Crystal record: Ag4Au5Mn (P2/m)

Ag4Au5Mn was built from Ag9Cu (P2/m) by replacing 55.6% of the Ag by Au in an ordered pattern, then replacing Cu by Mn.

r2SCAN: meta-GGA DFT, gave the structure
PBEsol: plane-wave DFT, relaxed for itself
PET-OMat-S: machine-learned potential, relaxed for itself

Computing times, on virtual CPUs of a shared AMD EPYC server
Method | k-points | One run
r2SCAN | 5×12×4 | 2 min on 2 CPUs
PBEsol | 5×12×4 | 74 s on 2 CPUs
r2SCAN+rVV10 | 5×12×4 | 2 min on 2 CPUs
HSEsol | 5×11×4 | 76 s on 16 CPUs
HSE06 | 5×11×4 | 85 s on 16 CPUs
PET-OMat-S | n/a | 1.1 s on 1 CPU
PBEsol+DMFT (w2dynamics) | 12×6×4 | not given
One run is the wall time to compute the 10-atom cell from scratch, at fixed geometry with those k-points, plus any analysis of its bands, orbitals and charges, which differs between methods. DMFT's k-points and times are for primitive cells, which can have fewer atoms, and one run covers its bands and all the iterations of its loop.

r2SCAN: This metal's shear constants change too much with the k-mesh or smearing to give. The formation energy's elemental references include antiferromagnetic fcc Mn. Bulk Ag4Au5Mn was computed with parallel spins. At its relaxed geometry under PBEsol, the lower of two antiparallel starts ends about 40 meV per magnetic atom lower, so the moment, gap and stability given are not the ground state's.

Formation energy (eV/atom): r2SCAN gives −0.123, PBEsol gives −0.032, PET-OMat-S gives −0.069
Spin moment per atom (μB): r2SCAN gives 0.44, PBEsol gives 0.41
Volume per atom (Å³): r2SCAN gives 17.24, PBEsol gives 16.59, PET-OMat-S gives 17.62
Bulk modulus (GPa): r2SCAN gives 123, PBEsol gives 143, PET-OMat-S gives 107

It has no band gap in r2SCAN. It has none in HSEsol or HSE06 either. Dynamical mean-field theory (PBEsol+DMFT in w2dynamics; U = 6 eV and J = 0.76 eV on Mn d) describes the paramagnet at 600 K. Such results depend on U and J. The paramagnet is a metal whose carriers scatter strongly off the large moments of Mn, so no mass enhancement is given. It has unscreened d moments of up to 3.9 μB.

At 0 K, PBEsol finds no imaginary vibration at the zone centre.

data_Ag4Au5Mn
_symmetry_space_group_name_H-M 'P2/m'
_symmetry_Int_Tables_number 10
_cell_length_a 7.044
_cell_length_b 2.972
_cell_length_c 8.495
_cell_angle_alpha 90
_cell_angle_beta 104.17
_cell_angle_gamma 90
loop_
_atom_site_label
_atom_site_fract_x
_atom_site_fract_y
_atom_site_fract_z
Mn1 0 0 0
Au1 0.5 0.5 0.5
Ag1 0.1957 0 0.5991
Ag2 0.4103 0 0.2013
Au2 0.1033 0.5 0.29
Au3 0.7103 0.5 0.0923